Tetragonal MnCo2Pd9 from first principles

MnCo2Pd9 was modelled from MnCo2Ni9 (P4/mmm) by replacing Ni by Pd.

The geometry is from PBEsol (our DFT code, 420 eV cutoff) under symmetry constraints. Values from the hybrid HSE06 (our DFT code), the machine-learned potential PET-OMat-S and r2SCAN (our DFT code) follow a separate relaxation.

Computing times, on virtual CPUs of a shared AMD EPYC server
Method | k-points | One run
PBEsol (our DFT code) | 8×8×3 | 73 s on 1 CPU
r2SCAN (our DFT code) | 8×8×3 | 1.8 min on 1 CPU
TM (VASP) | 8×8×3 | not given
HSE06 (our DFT code) | 8×8×3 | 1.9 min on 16 CPUs
HSE03 (our DFT code) | 8×8×3 | 77 s on 16 CPUs
PET-OMat-S | n/a | under 1 s on 1 CPU
One run is the wall time to compute the 12-atom cell from scratch, at fixed geometry with those k-points, plus any analysis of its bands, orbitals and charges, which differs between methods.

The formation energy's elemental references include antiferromagnetic fcc Mn. HSE06 tends to make a metal's bands too wide and its moments too large, so a GGA is often nearer to measurement. The density of states is a broadened average over interpolated bands, and can be 20% or more from the value at the Fermi level itself. Bulk MnCo2Pd9 was computed with parallel spins. At its relaxed geometry under PBEsol, the lower of two antiparallel starts ends about 15 meV per magnetic atom higher, and no other order was tried.

The crystal is tetragonal (P4/mmm). Its primitive cell in POSCAR format:
MnCo2Pd9
1.0
3.8153 0 0
0 3.8153 0
0 0 11.4821
Mn Co Pd
1 2 9
Direct
0 0 0
0 0 0.3352
0 0 0.6648
0.5 0.5 0
0 0.5 0.5
0.5 0 0.5
0.5 0.5 0.3352
0.5 0.5 0.6648
0 0.5 0.1705
0 0.5 0.8295
0.5 0 0.1705
0.5 0 0.8295

Property | PBEsol | HSE06 | PET-OMat-S | r2SCAN
Formation energy (eV/atom) | −0.017 | −0.373 | −0.059 | −0.129
Spin moment per atom (μB) | 0.89 | 1.00 | n/a | 0.97
Volume per atom (Å³) | 13.93 | 14.78 | 14.65 | 14.44
Bulk modulus (GPa) | 197 | n/a | 150 | 172
Density of states within 0.4 eV of E_F (states/eV per atom) | 1.24 | 0.49 | n/a | 0.79
Shear modulus (GPa) | 76 | n/a | 60 | 62

It has no band gap in PBEsol, and the states at the Fermi level are mainly Pd d and Co d. It has none in HSE06 or HSE03 either.

At 0 K, PBEsol finds no imaginary vibration at the zone centre.